Relaxed structures: BiSbTe3

A uniaxial stress strained a sheet of BiSbTe3 in its plane, at right angles to a shortest lattice vector. Positive strain is tensile. The atoms and the rest of the lattice relaxed, so that the only stress is the imposed one.

A sheet of BiSbTe3, -1.5% uniaxial strain in its plane, at right angles to a shortest lattice vector, relaxed in PBEsol (GPAW):
10
Lattice="7.3265 0 0 0 4.2943 0 0 0 20.5126" pbc="T T F"
Te 6.164 2.147 6.503
Te 2.325 0 6.558
Bi 4.869 0 8.217
Sb 1.188 2.147 8.277
Te 0 0 10.256
Te 3.663 2.147 10.256
Sb 6.138 2.147 12.235
Bi 2.458 0 12.296
Te 5.001 0 13.954
Te 1.163 2.147 14.009

A sheet of BiSbTe3, -0.75% uniaxial strain in its plane, at right angles to a shortest lattice vector, relaxed in PBEsol (GPAW):
10
Lattice="7.3823 0 0 0 4.2852 0 0 0 20.5126" pbc="T T F"
Te 6.231 2.143 6.515
Te 2.361 0 6.569
Bi 4.917 0 8.222
Sb 1.209 2.143 8.283
Te 0 0 10.256
Te 3.691 2.143 10.256
Sb 6.173 2.143 12.229
Bi 2.465 0 12.291
Te 5.021 0 13.944
Te 1.152 2.143 13.998

A sheet of BiSbTe3, +0.75% uniaxial strain in its plane, at right angles to a shortest lattice vector, relaxed in PBEsol (GPAW):
10
Lattice="7.4938 0 0 0 4.2688 0 0 0 20.5126" pbc="T T F"
Te 6.362 2.134 6.538
Te 2.43 0 6.591
Bi 5.013 0 8.232
Sb 1.249 2.134 8.295
Te 0 0 10.256
Te 3.747 2.134 10.256
Sb 6.245 2.134 12.217
Bi 2.481 0 12.28
Te 5.064 0 13.922
Te 1.132 2.134 13.974

A sheet of BiSbTe3, +1.5% uniaxial strain in its plane, at right angles to a shortest lattice vector, relaxed in PBEsol (GPAW):
10
Lattice="7.5496 0 0 0 4.2613 0 0 0 20.5126" pbc="T T F"
Te 2.464 0 6.602
Te 6.427 2.131 6.551
Bi 5.06 0 8.238
Sb 1.268 2.131 8.301
Te 0 0 10.256
Te 3.775 2.131 10.256
Sb 6.282 2.131 12.212
Bi 2.49 0 12.275
Te 5.086 0 13.911
Te 1.123 2.131 13.962

A sheet of BiSbTe3, +1.5% uniaxial strain in its plane, at right angles to a shortest lattice vector, other dimensions held, relaxed in PBEsol (GPAW):
10
Lattice="7.5496 0 0 0 4.2772 0 0 0 20.5126" pbc="T T F"
Te 2.457 0 6.609
Te 6.42 2.139 6.558
Bi 5.056 0 8.241
Sb 1.264 2.139 8.305
Te 0 0 10.256
Te 3.775 2.139 10.256
Sb 6.286 2.139 12.208
Bi 2.494 0 12.271
Te 5.092 0 13.904
Te 1.129 2.139 13.955
